Relaxed structures: Pt4Cu

Films of Pt4Cu were cut with (100), (110) or (101) faces. Each has the bulk's composition, and bare surfaces. Indices refer to the conventional cell of the ordered crystal (I4/m). On the cubic axes of the simpler crystal in which Cu and Pt aren't told apart, (100) is of the type {310}, (110) is of the type {210} and (101) is of the type {531}. The in-plane lattice was held at the bulk's, and all atoms relaxed.

Pt4Cu (I4/m), relaxed in r2SCAN+rVV10:
{"group": "I4/m", "cell": {"a": 6.108, "c": 3.875}, "sites": [["Cu", "2a", 0, 0, 0], ["Pt", "8h", 0.1055, 0.7009, 0.5]]}

The (100) surface of Pt4Cu (I4/m), 9.1 Å film, relaxed in r2SCAN:
15
Lattice="6.1327 0 0 0 3.8893 0 0 0 21.542" pbc="T T F"
Pt 5.545 1.945 6.65
Pt 1.197 0 7.141
Cu 3.004 1.945 7.641
Pt 4.82 0 8.263
Pt 0.632 1.945 9.017
Pt 2.456 0 9.525
Pt 4.295 1.945 10.117
Cu 6.129 0 10.771
Pt 1.83 1.945 11.425
Pt 3.669 0 12.017
Pt 5.493 1.945 12.525
Pt 1.305 0 13.279
Cu 3.122 1.945 13.901
Pt 4.928 0 14.401
Pt 0.58 1.945 14.892

The (100) surface of Pt4Cu (I4/m), 9.1 Å film, relaxed in PBEsol:
15
Lattice="6.0934 0 0 0 3.8738 0 0 0 21.542" pbc="T T F"
Pt 5.506 1.937 6.666
Pt 1.182 0 7.168
Cu 2.986 1.937 7.665
Pt 4.79 0 8.28
Pt 0.625 1.937 9.023
Pt 2.438 0 9.534
Pt 4.263 1.937 10.122
Cu 6.09 0 10.771
Pt 1.823 1.937 11.42
Pt 3.648 0 12.008
Pt 5.461 1.937 12.519
Pt 1.296 0 13.262
Cu 3.1 1.937 13.877
Pt 4.904 0 14.374
Pt 0.58 1.937 14.876

The (100) surface of Pt4Cu (I4/m), 9.1 Å film, relaxed in r2SCAN+rVV10:
15
Lattice="6.1081 0 0 0 3.8748 0 0 0 21.542" pbc="T T F"
Pt 5.522 1.937 6.655
Pt 1.203 0 7.148
Cu 2.995 1.937 7.648
Pt 4.804 0 8.274
Pt 0.629 1.937 9.019
Pt 2.444 0 9.532
Pt 4.278 1.937 10.119
Cu 6.104 0 10.771
Pt 1.823 1.937 11.423
Pt 3.657 0 12.01
Pt 5.472 1.937 12.523
Pt 1.296 0 13.268
Cu 3.106 1.937 13.894
Pt 4.897 0 14.394
Pt 0.579 1.937 14.887

The (110) surface of Pt4Cu (I4/m), 12.9 Å film, relaxed in r2SCAN:
15
Lattice="4.7526 0.0055 0 -1.5955 3.547 0 0 0 25.0891" pbc="T T F"
Pt 2.463 3.24 6.696
Pt 1.658 0.746 7.265
Cu -0.708 1.814 8.161
Pt 1.525 2.818 9.08
Pt 0.742 0.334 9.961
Pt 3.187 1.433 10.799
Pt 0.806 2.495 11.695
Cu 3.156 3.552 12.545
Pt 2.348 1.056 13.395
Pt -0.033 2.118 14.291
Pt 2.412 3.217 15.128
Pt 1.629 0.733 16.009
Cu 3.862 1.737 16.929
Pt 1.496 2.805 17.824
Pt 0.691 0.311 18.393

The (110) surface of Pt4Cu (I4/m), 12.9 Å film, relaxed in PBEsol:
15
Lattice="4.7237 0.001 0 -1.5891 3.5328 0 0 0 25.0891" pbc="T T F"
Pt 2.454 3.228 6.728
Pt 1.658 0.746 7.305
Cu -0.704 1.807 8.191
Pt 1.522 2.808 9.105
Pt 0.746 0.336 9.971
Pt 3.165 1.423 10.809
Pt 0.793 2.48 11.702
Cu 3.133 3.533 12.545
Pt 2.339 1.052 13.387
Pt -0.033 2.109 14.28
Pt 2.386 3.197 15.118
Pt 1.61 0.724 15.984
Cu 3.836 1.725 16.899
Pt 1.474 2.787 17.784
Pt 0.678 0.305 18.361

The (110) surface of Pt4Cu (I4/m), 12.9 Å film, relaxed in r2SCAN+rVV10:
15
Lattice="4.7337 0.0049 0 -1.5895 3.5337 0 0 0 25.0891" pbc="T T F"
Pt 2.451 3.227 6.709
Pt 1.648 0.741 7.285
Cu -0.711 1.804 8.181
Pt 1.52 2.808 9.091
Pt 0.74 0.333 9.969
Pt 3.173 1.427 10.806
Pt 0.801 2.485 11.698
Cu 3.143 3.538 12.545
Pt 2.34 1.053 13.391
Pt -0.032 2.11 14.283
Pt 2.401 3.204 15.12
Pt 1.621 0.729 15.999
Cu 3.853 1.733 16.908
Pt 1.493 2.796 17.804
Pt 0.691 0.311 18.38

The (101) surface of Pt4Cu (I4/m), 9.8 Å film, relaxed in r2SCAN:
15
Lattice="4.7526 0.0029 0 -0.7985 4.685 0 0 0 22.1247" pbc="T T F"
Pt 0.5 1.657 6.678
Pt 3.945 3.847 7.147
Cu 2.961 1.33 7.737
Pt 1.591 3.54 8.311
Pt 0.754 0.982 9.154
Pt 3.926 3.06 9.771
Pt 3.122 0.509 10.401
Cu 1.552 2.7 11.062
Pt 0.781 0.206 11.724
Pt 3.93 2.342 12.353
Pt 2.349 4.418 12.971
Pt 1.513 1.859 13.814
Cu 0.142 4.07 14.388
Pt 3.911 1.555 14.977
Pt 2.604 3.742 15.447

The (101) surface of Pt4Cu (I4/m), 9.8 Å film, relaxed in PBEsol:
15
Lattice="4.7241 0.0013 0 -0.7952 4.6563 0 0 0 22.1247" pbc="T T F"
Pt 0.511 1.673 6.691
Pt 3.922 3.846 7.165
Cu 2.959 1.322 7.75
Pt 1.581 3.51 8.344
Pt 0.754 0.968 9.158
Pt 3.901 3.041 9.771
Pt 3.105 0.514 10.403
Cu 1.542 2.683 11.062
Pt 0.773 0.195 11.722
Pt 3.906 2.325 12.353
Pt 2.329 4.397 12.967
Pt 1.502 1.855 13.78
Cu 0.124 4.043 14.375
Pt 3.886 1.521 14.96
Pt 2.572 3.692 15.434

The (101) surface of Pt4Cu (I4/m), 9.8 Å film, relaxed in r2SCAN+rVV10:
15
Lattice="4.7337 0.0026 0 -0.7955 4.6664 0 0 0 22.1247" pbc="T T F"
Pt 0.52 1.652 6.683
Pt 3.931 3.83 7.155
Cu 2.965 1.321 7.745
Pt 1.587 3.524 8.328
Pt 0.752 0.976 9.156
Pt 3.911 3.049 9.774
Pt 3.109 0.509 10.403
Cu 1.546 2.689 11.062
Pt 0.778 0.203 11.721
Pt 3.914 2.332 12.351
Pt 2.339 4.402 12.969
Pt 1.505 1.854 13.797
Cu 0.126 4.057 14.38
Pt 3.894 1.55 14.969
Pt 2.571 3.725 15.442
